Relaxed structures: Pb3SSe2

In Pb3SSe2, one S atom in 6 was replaced by Cl or Te. All runs used one cell of 36 atoms, in which the atoms and the lattice relaxed.

Pb3SSe2 (C2/c), relaxed in r2SCAN:
{"group": "C2/c", "cell": {"a": 7.493, "b": 12.961, "c": 7.489, "beta": 109.64}, "sites": [["Pb", "4c", 0.25, 0.25, 0], ["Pb", "8f", 0.241, 0.0805, 0.5018], ["S", "4e", 0, 0.0857, 0.75], ["Se", "4e", 0, 0.2532, 0.25], ["Se", "4e", 0, 0.4173, 0.75]]}

Cl substituting for S in Pb3SSe2 (C2/c), 1 in 6, relaxed in r2SCAN:
36
Lattice="-1.2168 -6.4953 -7.1116 -1.2168 6.4953 -7.1116 9.9916 0 -7.1552" pbc="T T T"
Pb 8.109 -1.048 -17.793
Pb 4.5 1.076 -17.783
S 5.666 -1.114 -16.03
Se 1.92 1.062 -16.017
Pb 6.891 -3.209 -14.283
Pb 6.83 1.021 -14.264
Pb 3.169 3.219 -14.264
Pb 3.247 -1.045 -14.229
Pb -0.571 1.146 -14.142
S 8.139 -5.369 -12.459
Se 4.409 -3.298 -12.471
Se 0.673 -1.076 -12.453
Se 8.145 -1.076 -12.489
S 4.409 1.116 -12.471
Se 0.668 3.2 -12.456
Se 8.149 3.2 -12.485
Pb 9.298 -3.368 -10.808
Pb 1.927 -3.209 -10.659
Pb 5.571 -1.045 -10.712
Pb 1.987 1.021 -10.677
Pb 5.648 3.219 -10.677
Se -0.587 -3.21 -8.893
Se 6.888 -3.191 -8.909
S 3.151 -1.114 -8.912
Se -0.587 1.076 -8.893
Se 6.898 1.062 -8.924
Se 3.146 3.304 -8.921
Cl -0.587 5.369 -8.893
Pb 4.318 1.076 -7.159
Pb 0.708 -1.048 -7.148
Pb 8.062 -1.038 -7.097
Pb 0.736 3.128 -7.022
Se 5.626 -1.071 -5.359
S 1.895 1.127 -5.371
Pb 3.189 -1.038 -3.621
Pb -0.603 1.146 -3.644

Cl substituting for S in Pb3SSe2 (C2/c), 1 in 6, relaxed in PBEsol:
36
Lattice="-1.2021 -6.4108 -7.024 -1.2021 6.4108 -7.024 9.8697 0 -7.0669" pbc="T T T"
Pb 8.003 -1.032 -17.582
Pb 4.444 1.056 -17.555
S 5.595 -1.103 -15.84
Se 1.896 1.052 -15.816
Pb 6.807 -3.173 -14.103
Pb 6.743 1.01 -14.096
Pb 3.131 3.184 -14.089
Pb 3.207 -1.03 -14.044
S 8.033 -5.309 -12.321
Se 4.355 -3.259 -12.317
Se 0.663 -1.063 -12.303
Se 8.047 -1.063 -12.331
S 4.355 1.102 -12.317
Se 0.665 3.165 -12.293
Se 8.045 3.165 -12.341
Pb 9.187 -3.318 -10.67
Pb 5.503 -1.03 -10.59
Pb 1.903 -3.174 -10.531
Pb 1.967 1.01 -10.538
Pb 5.579 3.184 -10.545
Se -0.58 -3.169 -8.784
Se 6.806 -3.15 -8.802
S 3.115 -1.103 -8.793
Se -0.58 1.067 -8.784
Se 6.814 1.052 -8.818
Se 3.106 3.26 -8.808
Cl -0.58 5.294 -8.784
Pb 0.707 -1.032 -7.052
Pb 4.266 1.056 -7.079
Pb 0.633 -5.284 -6.956
Pb 7.979 -1.021 -7.002
Pb 0.725 3.093 -6.94
Se 5.557 -1.056 -5.293
S 1.879 1.102 -5.289
Pb 3.135 -1.021 -3.584
Pb -0.59 1.127 -3.587

Te substituting for S in Pb3SSe2 (C2/c), 1 in 6, relaxed in r2SCAN:
36
Lattice="-1.2439 -6.5126 -7.0902 -1.2439 6.5126 -7.0902 10.0561 0 -7.1069" pbc="T T T"
S 6.905 1.045 -19.535
Pb 8.119 -1.042 -17.736
Pb 4.482 1.077 -17.743
S 5.684 -1.138 -15.954
Se 1.926 1.084 -15.928
Pb 6.908 -3.214 -14.235
Pb 3.227 -1.034 -14.19
Pb 6.853 1.064 -14.194
Se 8.141 3.254 -12.465
Se 4.415 -3.318 -12.418
Se 0.661 -1.089 -12.394
Se 8.168 -1.089 -12.442
S 4.415 1.099 -12.418
Se 0.689 3.254 -12.37
Se 4.415 5.426 -12.418
Pb 9.357 -3.351 -10.735
Pb 1.922 -3.214 -10.6
Pb 5.603 -1.034 -10.645
Pb 1.977 1.064 -10.641
Pb 5.665 3.256 -10.638
Se -0.613 -3.231 -8.864
Se 6.904 -3.243 -8.902
S 3.146 -1.138 -8.881
Se -0.613 1.057 -8.864
Se 6.904 1.084 -8.907
Te -0.613 5.375 -8.864
Se 3.169 3.27 -8.843
Pb 4.408 -3.257 -7.107
Pb 0.711 -1.042 -7.099
Pb 4.348 1.077 -7.092
Pb 0.62 -5.368 -7.01
Pb 8.127 -1.018 -7.04
Pb 0.717 3.161 -7.01
S 1.925 1.045 -5.3
Pb 3.191 -1.018 -3.615
Pb -0.602 1.144 -3.628

Te substituting for S in Pb3SSe2 (C2/c), 1 in 6, relaxed in PBEsol:
36
Lattice="-1.2282 -6.4288 -7.0009 -1.2282 6.4288 -7.0009 9.9385 0 -7.0191" pbc="T T T"
Pb 8.022 -1.038 -17.519
Pb 4.434 1.042 -17.503
S 5.614 -1.104 -15.763
Se 1.903 1.079 -15.731
Pb 6.836 -3.205 -14.039
Pb 3.198 -1.035 -14.004
Pb 6.771 1.035 -14.026
Pb 3.132 3.209 -14.012
Pb -0.617 1.126 -13.92
S 8.049 -5.375 -12.309
Se 4.365 -3.262 -12.262
Se 8.078 -1.066 -12.283
S 4.365 1.101 -12.262
Se 8.049 3.224 -12.316
Se 0.651 -1.066 -12.242
Se 0.68 3.224 -12.209
Pb 9.252 -3.318 -10.605
Pb 1.894 -3.205 -10.486
Pb 5.532 -1.035 -10.521
Pb 1.958 1.035 -10.498
Pb 5.597 3.209 -10.512
Se -0.605 -3.17 -8.753
Se 6.826 -3.186 -8.788
S 3.115 -1.104 -8.761
Se -0.605 1.054 -8.753
Se 6.826 1.079 -8.793
Te -0.605 5.308 -8.753
Se 3.131 3.243 -8.735
Pb 0.707 -1.038 -7.005
Pb 8.025 -1.015 -6.966
Pb 4.295 1.042 -7.022
Pb 0.705 3.111 -6.919
Se 5.593 -1.063 -5.261
S 1.908 1.054 -5.214
Pb 3.161 -1.015 -3.557
Pb -0.593 1.126 -3.585
